Triclinic Ag5MnF8 from first principles

The starting structure is that of Li5CuF8 (R-3m), with Cu replaced by Mn, and Li replaced by Ag.

Method
VASP relaxed the atoms and the lattice in PBE+U, with PBE PAW potentials (F, Mn_pv, Ag), a 520 eV cutoff, Gaussian smearing of 0.05 eV, U = 3.9 eV on Mn d and 4×4×4 k-points along the computed cell's own vectors. r2SCAN was run once at that geometry, with no U, from the same starting spins. The spins are collinear and spin–orbit coupling is left out, so no moment has an orbital part. An atom's moment is the part within a sphere round it, so the atoms' moments needn't add up to the cell's. In a test, such moments on V to Ni lay typically 0.2 to 0.4 μB from measured ordered moments. In a test, a search of spin orders like the one below ended with antiparallel spins for three in four known antiferromagnets, and with parallel ones for seven in eight ferromagnets.

Computing times, on virtual CPUs of a shared Intel Xeon server
Method | k-points | Work | Runs | Total CPU time
PBE+U (VASP) | 4×4×4 | 1 cell of 14 atoms, relaxed | 47 | 32 h
r2SCAN (VASP) | 4×4×4 | 1 cell of 14 atoms, fixed geometry | 1 | 1.8 h
A total includes any relaxation, mostly from another method's geometry, and further runs for band edges, spin states, other properties or references, whose cells and meshes can differ.

The PBE+U formation energy is against the pure elements, each relaxed by the same method but with no U on Mn. It includes the fitted corrections of Wang et al. (2021) that the Materials Project uses: −0.462 eV for each F and −1.668 eV for each Mn. In a test on known compounds, such values lay typically 0.05 eV per atom from measured enthalpies, and over 0.18 in one case of ten. It doesn't show whether the crystal is stable against other compounds.

Structure
The crystal is triclinic, P-1 (No. 2), with a = 6.131 Å, b = 6.333 Å, c = 7.003 Å, α = 67.5°, β = 69.0°, γ = 72.9°. These and the sites are of the conventional cell, and the computed one has 14 atoms.

Element | Site | Position | Spin moment in PBE+U (μB) | Spin moment in r2SCAN (μB)
F | 2i | 0.3804, 0.2185, 0.2062 | 0.04 | 0.04
F | 2i | 0.8222, 0.3192, 0.2952 | 0.00 | 0.00
F | 2i | 0.2618, 0.1596, 0.8566 | −0.01 | 0.00
F | 2i | 0.2947, 0.7900, 0.2114 | −0.01 | 0.01
Mn | 1d | 1/2, 0, 0 | 3.88 | 3.78
Ag | 2i | 0.1289, 0.5871, 0.0861 | −0.01 | −0.01
Ag | 1f | 1/2, 0, 1/2 | 0.00 | 0.00
Ag | 1b | 0, 0, 1/2 | 0.00 | 0.00
Ag | 1h | 1/2, 1/2, 1/2 | 0.00 | 0.00

Results
Property | Method and value
Net spin moment of the 14-atom cell | PBE+U gives 4.00 μB, r2SCAN gives 4.00 μB
Formation energy | PBE+U gives −1.650 eV/atom
Volume | PBE+U gives 16.47 Å³ per atom

In PBE+U the state given has parallel spins, and a gap at the computed k-points. Its spins started with sizes of 5 μB on Mn. The crystal was first relaxed from a start with parallel spins, and two other patterns of signs were then tried at that geometry. The first state was taken further. The nearest other had antiparallel spins that cancel, and lay 4 meV per atom of Mn above it. So small a difference leaves the true order open. While the symmetry was kept, the lowest of these states had partly filled d levels and no gap. So it was relaxed again with no symmetry, which lets the d orbitals fill otherwise. That lowered it by 35 meV per atom, and gave the structure and values here. The orders weren't compared again. Any distortions of under 0.02 Å were then averaged out. The crystal started in the space group R-3m and ended in P-1. That change may belong to this one state at 0 K, and need not be seen in a sample.